Relaxed structures: LaSe

Films of LaSe with (001) faces were cut to different thicknesses. Each has the bulk's composition, and bare surfaces. The in-plane lattice was held at the bulk's, and all atoms relaxed.

The (001) surface of LaSe (Fm-3m), 9.2 Å film, relaxed in PBE (VASP):
6
Lattice="4.3158 0 0 0 4.3158 0 0 0 19.104" pbc="T T F"
Se 2.158 2.158 6.34
La 0 0 6.688
Se 0 0 9.552
La 2.158 2.158 9.552
La 0 0 12.416
Se 2.158 2.158 12.763

The (001) surface of LaSe (Fm-3m), 12.2 Å film, relaxed in PBE (VASP):
8
Lattice="4.3158 0 0 0 4.3158 0 0 0 22.1559" pbc="T T F"
Se 2.158 2.158 6.336
La 0 0 6.688
La 2.158 2.158 9.485
Se 0 0 9.621
Se 2.158 2.158 12.535
La 0 0 12.671
La 2.158 2.158 15.467
Se 0 0 15.82

The (001) surface of LaSe (Fm-3m), 15.3 Å film, relaxed in PBE (VASP):
10
Lattice="4.3158 0 0 0 4.3158 0 0 0 25.2079" pbc="T T F"
Se 2.158 2.158 6.325
La 0 0 6.688
La 2.158 2.158 9.482
Se 0 0 9.607
La 0 0 12.604
Se 2.158 2.158 12.604
Se 0 0 15.601
La 2.158 2.158 15.726
La 0 0 18.52
Se 2.158 2.158 18.883

The (001) surface of LaSe (Fm-3m), 18.3 Å film, relaxed in PBE (VASP):
12
Lattice="4.3158 0 0 0 4.3158 0 0 0 28.2599" pbc="T T F"
Se 2.158 2.158 6.344
La 0 0 6.698
La 2.158 2.158 9.528
Se 0 0 9.593
La 0 0 12.572
Se 2.158 2.158 12.623
Se 0 0 15.637
La 2.158 2.158 15.688
La 0 0 18.732
Se 2.158 2.158 18.667
La 2.158 2.158 21.562
Se 0 0 21.915
